Monoclinic NaLi3C4N4 from first principles

NaLi3C4N4 was derived from LiCN (Pnma) by replacing 25% of the Li by Na in an ordered pattern.

We optimised the atoms and lattice with plane-wave PBEsol in VASP, keeping the symmetry. We then ran the hybrid HSE06 (Quantum ESPRESSO) on the result. For comparison we relaxed it with the machine-learned potential PET-OMat-S+D3(BJ).

Computing times, on virtual CPUs of a shared Intel Xeon server
Method | k-points | One run
PBEsol (VASP) | 3×7×4 | not given
r2SCAN (VASP) | 3×7×4 | not given
v2-sregTM (VASP) | 3×7×4 | not given
HSE06 (Quantum ESPRESSO) | 2×4×2 | 3.2 min on 16 CPUs
DD-r2SCANH (VASP) | 2×4×2 | not given
PET-OMat-S+D3(BJ) | n/a | under 1 s on 1 CPU
One run is the wall time to compute the 12-atom cell from scratch, at fixed geometry with those k-points, plus any analysis of its bands, orbitals and charges, which differs between methods. One run of DD-r2SCANH (VASP) leaves out the run for its permittivity.

The formation energy's elemental references include diamond-cubic C.

Property | Method and value
Band gap (eV) | PBEsol gives 5.56, HSE06 gives 7.27
Formation energy (eV/atom) | PBEsol gives −0.187, PET-OMat-S+D3(BJ) gives −0.294
Volume per atom (Å³) | PBEsol gives 19.39, PET-OMat-S+D3(BJ) gives 17.65
Harmonic-mean electron mass (m_e) | PBEsol gives 1.697

In PBEsol the gap is direct; the valence edge is mainly C p and N p; the conduction edge is mainly C p and N p. The hybrid DD-r2SCANH in the program VASP disagrees on the band gap, giving 10.68 eV.

At 0 K, PET-OMat-S+D3(BJ) finds it unstable against strain. Its PBEsol energy of mixing from LiCN and NaCN in the Pnma structure is +5 meV/atom.

The crystal is monoclinic (Pm). Its primitive cell in extended XYZ format, in Å:
12
Lattice="0.3274 0 -8.8922 0 3.7517 0 6.9851 0 -0.2553" pbc="T T T"
Na 0.345 0.938 -1.242
Li 6.889 2.814 -7.931
Li 3.902 2.814 -3.597
Li 3.604 0.938 -5.734
C 2.074 0.938 -2.959
C 5.436 2.814 -6.379
C 5.21 2.814 -1.936
C 1.976 0.938 -7.07
N 2.878 0.938 -3.821
N 4.657 2.814 -5.495
N 5.897 2.814 -0.98
N 1.005 0.938 -7.739